Relaxed structures: InGa3As2Sb2

Superlattices of InGa3As2Sb2 and InGa3As2P2 were built with (100) interfaces. Each has n planes of Sb and then n of P, and n was varied. Indices refer to the conventional cell of the ordered crystal (Pm). Each stands free: its atoms and lattice relaxed, so the two kinds of layer share one in-plane lattice. The two pure crystals are given unstrained, in the same structure.

InGa3As2SbP (Pm), 2 + 2 superlattice, relaxed in PBEsol (VASP):
{"group": "Pm", "cell": {"a": 7.131, "b": 4.104, "c": 13.536, "beta": 90.15}, "sites": [["As", "1a", 0.1635, 0, 0.1929], ["As", "1a", 0.1714, 0, 0.6781], ["As", "1a", 0.8477, 0, 0.4402], ["As", "1a", 0.8527, 0, 0.9246], ["Ga", "1a", 0.1534, 0, 0.0087], ["Ga", "1a", 0.1732, 0, 0.4964], ["Ga", "1a", 0.8356, 0, 0.7412], ["Ga", "1a", 0.8472, 0, 0.2607], ["Ga", "1b", 0.3167, 0.5, 0.26], ["Ga", "1b", 0.3379, 0.5, 0.7372], ["In", "1b", 0.6575, 0.5, 0.5038], ["In", "1b", 0.6785, 0.5, 0.9931], ["P", "1b", 0.3176, 0.5, 0.4372], ["P", "1b", 0.6676, 0.5, 0.6935], ["Sb", "1b", 0.3159, 0.5, 0.9314], ["Sb", "1b", 0.6637, 0.5, 0.1969]]}

InGa3As2P2 (Pm), relaxed in PBEsol (VASP):
{"group": "Pm", "cell": {"a": 6.574, "b": 3.975, "c": 6.917, "beta": 90.11}, "sites": [["As", "1a", 0.1362, 0, 0.8486], ["As", "1a", 0.631, 0, 0.169], ["Ga", "1a", 0.007, 0, 0.1748], ["Ga", "1a", 0.5063, 0, 0.8301], ["Ga", "1b", 0.4937, 0.5, 0.3355], ["In", "1b", 0.9913, 0.5, 0.6585], ["P", "1b", 0.1322, 0.5, 0.3206], ["P", "1b", 0.6062, 0.5, 0.6629]]}
